Relaxed structures: HfZrO4

A uniaxial stress strained HfZrO4 along [001]. Positive strain is tensile. The atoms and the rest of the lattice relaxed, so that the only stress is the imposed one.

HfZrO4 (P-4m2), +1.2% uniaxial strain along [001], relaxed in PBEsol (VASP):
{"group": "P-4m2", "cell": {"a": 3.565, "c": 5.216}, "sites": [["Hf", "1a", 0, 0, 0], ["O", "2g", 0, 0.5, 0.2989], ["O", "2g", 0, 0.5, 0.8033], ["Zr", "1c", 0.5, 0.5, 0.5]]}

HfZrO4 (P-4m2), +3.6% uniaxial strain along [001], relaxed in PBEsol (VASP):
{"group": "P-4m2", "cell": {"a": 3.556, "c": 5.34}, "sites": [["Hf", "1a", 0, 0, 0], ["O", "2g", 0, 0.5, 0.3057], ["O", "2g", 0, 0.5, 0.8101], ["Zr", "1c", 0.5, 0.5, 0.5]]}

HfZrO4 (P-4m2), +3.6% uniaxial strain along [001], other dimensions held, relaxed in PBEsol (VASP):
{"group": "P-4m2", "cell": {"a": 3.569, "c": 5.34}, "sites": [["Hf", "1a", 0, 0, 0], ["O", "2g", 0, 0.5, 0.3067], ["O", "2g", 0, 0.5, 0.8111], ["Zr", "1c", 0.5, 0.5, 0.5]]}
